Crystal record: Al12SbP3As8 (Cm)

This crystal was modelled from Al3PAs2 (Imm2; itself made from AlAs by substitution) by replacing 25% of the P by Sb in an ordered pattern.

How was it computed?
We optimised the atoms and lattice with plane-wave PBE in VASP, keeping the symmetry. We then ran the hybrid HSE03 (VASP) on the result.

Computing times, on virtual CPUs of a shared server
Method | k-points | One run
PBE (VASP) | 3×2×2 | 2.7 min on 1 CPU
r2SCAN (VASP) | 3×2×2 | 5.5 min on 1 CPU
HSE03 (VASP) | 2×1×1 | 3.2 min on 1 CPU
One run is the wall time to compute the 24-atom cell from scratch, at fixed geometry with those k-points, plus any analysis of its bands, orbitals and charges, which differs between methods.

The HSE03 k-mesh misses a band edge, which was reached by a step of 0.55 eV along the PBE bands. The formation energy's elemental references include orthorhombic P.

Where are the atoms?
Monoclinic, Cm (No. 8), with a = 13.399 Å, b = 12.133 Å, c = 6.992 Å, β = 100.1°
Al 4b (0.4997, 0.3394, 0.996), 4b (0.2469, 0.3379, 0.247), 4b (0.4982, 0.1631, 0.496), 4b (0.2539, 0.1769, 0.757), 2a (0.9872, 0, 0.505), 2a (0.7504, 0, 0.762), 2a (0.5049, 0, 0.008), 2a (0.2603, 0, 0.234)
Sb 2a (0.1873, 0, 0.560)
P 2a (0.9331, 0, 0.815), 2a (0.6873, 0, 0.063), 2a (0.4419, 0, 0.310)
As 4b (0.4343, 0.3324, 0.309), 4b (0.1868, 0.3386, 0.562), 4b (0.4414, 0.1680, 0.816), 4b (0.1878, 0.1686, 0.063)

What does the calculation predict?
Property | PBE | HSE03
Band gap (eV) | 1.36 | 1.89
Formation energy (eV/atom) | −0.481 | n/a
Volume per atom (Å³) | 23.32 | n/a

In PBE the gap is indirect.

What is known of its stability?
At 0 K, the machine-learned potential PET-MAD-S 1.6 finds no imaginary vibration in a supercell of 48 atoms. Its PBE energy of mixing from Al3PAs2 and Al3SbAs2 in the Imm2 structure is +7 meV/atom.